Relaxed structures: Sn3Si7

A uniaxial stress strained Sn3Si7 along [110]. Positive strain is tensile. The atoms and the rest of the lattice relaxed, so that the only stress is the imposed one.

Sn3Si7 (I-4m2), relaxed in vdW-DF3-opt2 (Quantum ESPRESSO):
{"group": "I-4m2", "cell": {"a": 4.074, "c": 29.247}, "sites": [["Si", "2d", 0, 0.5, 0.75], ["Si", "4e", 0, 0, 0.1176], ["Si", "4e", 0, 0, 0.294], ["Si", "4f", 0, 0.5, 0.1617], ["Sn", "2b", 0, 0, 0.5], ["Sn", "4f", 0, 0.5, 0.5638]]}

Sn3Si7 (I-4m2), relaxed in HSE06 (our DFT code):
{"group": "I-4m2", "cell": {"a": 4.056, "c": 29.112}, "sites": [["Si", "2c", 0, 0.5, 0.25], ["Si", "4e", 0, 0, 0.2053], ["Si", "4e", 0, 0, 0.3838], ["Si", "4f", 0, 0.5, 0.6605], ["Sn", "2a", 0, 0, 0], ["Sn", "4f", 0, 0.5, 0.0627]]}

Sn3Si7 (I-4m2), -3% uniaxial strain along [110], relaxed in r2SCAN (our DFT code):
{"group": "F222", "cell": {"a": 5.569, "b": 5.794, "c": 29.417}, "sites": [["Si", "4b", 0, 0, 0.5], ["Si", "8g", 0, 0, 0.0891], ["Si", "8h", 0.25, 0.25, 0.0445], ["Si", "8h", 0.25, 0.25, 0.6333], ["Sn", "4c", 0.25, 0.25, 0.25], ["Sn", "8g", 0, 0, 0.3131]]}

Sn3Si7 (I-4m2), -3% uniaxial strain along [110], relaxed in PBEsol (our DFT code):
{"group": "F222", "cell": {"a": 5.553, "b": 5.77, "c": 29.366}, "sites": [["Si", "4a", 0, 0, 0], ["Si", "8g", 0, 0, 0.4116], ["Si", "8h", 0.25, 0.25, 0.1323], ["Si", "8h", 0.25, 0.25, 0.5441], ["Sn", "4d", 0.25, 0.25, 0.75], ["Sn", "8g", 0, 0, 0.186]]}

Sn3Si7 (I-4m2), -3% uniaxial strain along [110], relaxed in HSE06 (our DFT code):
{"group": "F222", "cell": {"a": 5.564, "b": 5.79, "c": 29.366}, "sites": [["Si", "4c", 0.25, 0.25, 0.25], ["Si", "8g", 0, 0, 0.2053], ["Si", "8g", 0, 0, 0.3838], ["Si", "8h", 0.25, 0.25, 0.6605], ["Sn", "4a", 0, 0, 0], ["Sn", "8h", 0.25, 0.25, 0.0627]]}

Sn3Si7 (I-4m2), -1.5% uniaxial strain along [110], relaxed in r2SCAN (our DFT code):
{"group": "F222", "cell": {"a": 5.655, "b": 5.766, "c": 29.286}, "sites": [["Si", "4b", 0, 0, 0.5], ["Si", "8g", 0, 0, 0.0891], ["Si", "8h", 0.25, 0.25, 0.0445], ["Si", "8h", 0.25, 0.25, 0.6333], ["Sn", "4c", 0.25, 0.25, 0.25], ["Sn", "8g", 0, 0, 0.3131]]}

Sn3Si7 (I-4m2), -1.5% uniaxial strain along [110], relaxed in PBEsol (our DFT code):
{"group": "F222", "cell": {"a": 5.639, "b": 5.751, "c": 29.155}, "sites": [["Si", "4c", 0.25, 0.25, 0.25], ["Si", "8g", 0, 0, 0.2059], ["Si", "8g", 0, 0, 0.3824], ["Si", "8h", 0.25, 0.25, 0.6616], ["Sn", "4a", 0, 0, 0], ["Sn", "8h", 0.25, 0.25, 0.0638]]}

Sn3Si7 (I-4m2), -1.5% uniaxial strain along [110], relaxed in HSE06 (our DFT code):
{"group": "F222", "cell": {"a": 5.65, "b": 5.763, "c": 29.236}, "sites": [["Si", "4a", 0, 0, 0], ["Si", "8g", 0, 0, 0.4105], ["Si", "8h", 0.25, 0.25, 0.1338], ["Si", "8h", 0.25, 0.25, 0.5447], ["Sn", "4d", 0.25, 0.25, 0.75], ["Sn", "8g", 0, 0, 0.1873]]}

Sn3Si7 (I-4m2), +1.5% uniaxial strain along [110], relaxed in r2SCAN (our DFT code):
{"group": "F222", "cell": {"a": 5.716, "b": 5.827, "c": 29.034}, "sites": [["Si", "4d", 0.25, 0.25, 0.75], ["Si", "8g", 0, 0, 0.2055], ["Si", "8g", 0, 0, 0.3833], ["Si", "8h", 0.25, 0.25, 0.1609], ["Sn", "4a", 0, 0, 0], ["Sn", "8h", 0.25, 0.25, 0.5631]]}

Sn3Si7 (I-4m2), +1.5% uniaxial strain along [110], relaxed in PBEsol (our DFT code):
{"group": "F222", "cell": {"a": 5.699, "b": 5.81, "c": 28.878}, "sites": [["Si", "4d", 0.25, 0.25, 0.75], ["Si", "8g", 0, 0, 0.206], ["Si", "8g", 0, 0, 0.3824], ["Si", "8h", 0.25, 0.25, 0.1617], ["Sn", "4a", 0, 0, 0], ["Sn", "8h", 0.25, 0.25, 0.5638]]}

Sn3Si7 (I-4m2), +1.5% uniaxial strain along [110], relaxed in HSE06 (our DFT code):
{"group": "F222", "cell": {"a": 5.711, "b": 5.822, "c": 28.996}, "sites": [["Si", "4d", 0.25, 0.25, 0.75], ["Si", "8g", 0, 0, 0.2053], ["Si", "8g", 0, 0, 0.3838], ["Si", "8h", 0.25, 0.25, 0.1605], ["Sn", "4a", 0, 0, 0], ["Sn", "8h", 0.25, 0.25, 0.5627]]}

Sn3Si7 (I-4m2), +3% uniaxial strain along [110], relaxed in r2SCAN (our DFT code):
{"group": "F222", "cell": {"a": 5.693, "b": 5.913, "c": 28.917}, "sites": [["Si", "4d", 0.25, 0.25, 0.75], ["Si", "8g", 0, 0, 0.2055], ["Si", "8g", 0, 0, 0.3833], ["Si", "8h", 0.25, 0.25, 0.1609], ["Sn", "4a", 0, 0, 0], ["Sn", "8h", 0.25, 0.25, 0.5631]]}

Sn3Si7 (I-4m2), +3% uniaxial strain along [110], relaxed in PBEsol (our DFT code):
{"group": "F222", "cell": {"a": 5.674, "b": 5.896, "c": 28.751}, "sites": [["Si", "4d", 0.25, 0.25, 0.75], ["Si", "8g", 0, 0, 0.206], ["Si", "8g", 0, 0, 0.3823], ["Si", "8h", 0.25, 0.25, 0.1617], ["Sn", "4a", 0, 0, 0], ["Sn", "8h", 0.25, 0.25, 0.5638]]}

Sn3Si7 (I-4m2), +3% uniaxial strain along [110], relaxed in vdW-DF3-opt2 (Quantum ESPRESSO):
{"group": "F222", "cell": {"a": 5.712, "b": 5.935, "c": 28.997}, "sites": [["Si", "4c", 0.25, 0.25, 0.25], ["Si", "8g", 0, 0, 0.1176], ["Si", "8g", 0, 0, 0.294], ["Si", "8h", 0.25, 0.25, 0.6617], ["Sn", "4b", 0, 0, 0.5], ["Sn", "8h", 0.25, 0.25, 0.0638]]}

Sn3Si7 (I-4m2), +3% uniaxial strain along [110], relaxed in HSE06 (our DFT code):
{"group": "F222", "cell": {"a": 5.688, "b": 5.908, "c": 28.884}, "sites": [["Si", "4d", 0.25, 0.25, 0.75], ["Si", "8g", 0, 0, 0.2053], ["Si", "8g", 0, 0, 0.3838], ["Si", "8h", 0.25, 0.25, 0.1606], ["Sn", "4a", 0, 0, 0], ["Sn", "8h", 0.25, 0.25, 0.5627]]}

Sn3Si7 (I-4m2), +3% uniaxial strain along [110], other dimensions held, relaxed in r2SCAN (our DFT code):
{"group": "F222", "cell": {"a": 5.741, "b": 5.913, "c": 29.153}, "sites": [["Si", "4d", 0.25, 0.25, 0.75], ["Si", "8g", 0, 0, 0.2055], ["Si", "8g", 0, 0, 0.3834], ["Si", "8h", 0.25, 0.25, 0.1609], ["Sn", "4a", 0, 0, 0], ["Sn", "8h", 0.25, 0.25, 0.563]]}

Sn3Si7 (I-4m2), +3% uniaxial strain along [110], other dimensions held, relaxed in PBEsol (our DFT code):
{"group": "F222", "cell": {"a": 5.725, "b": 5.896, "c": 29.008}, "sites": [["Si", "4c", 0.25, 0.25, 0.25], ["Si", "8g", 0, 0, 0.1175], ["Si", "8g", 0, 0, 0.2941], ["Si", "8h", 0.25, 0.25, 0.6616], ["Sn", "4b", 0, 0, 0.5], ["Sn", "8h", 0.25, 0.25, 0.0637]]}

Sn3Si7 (I-4m2), +3% uniaxial strain along [110], other dimensions held, relaxed in HSE06 (our DFT code):
{"group": "F222", "cell": {"a": 5.736, "b": 5.908, "c": 29.115}, "sites": [["Si", "4d", 0.25, 0.25, 0.75], ["Si", "8g", 0, 0, 0.2053], ["Si", "8g", 0, 0, 0.384], ["Si", "8h", 0.25, 0.25, 0.1605], ["Sn", "4a", 0, 0, 0], ["Sn", "8h", 0.25, 0.25, 0.5626]]}
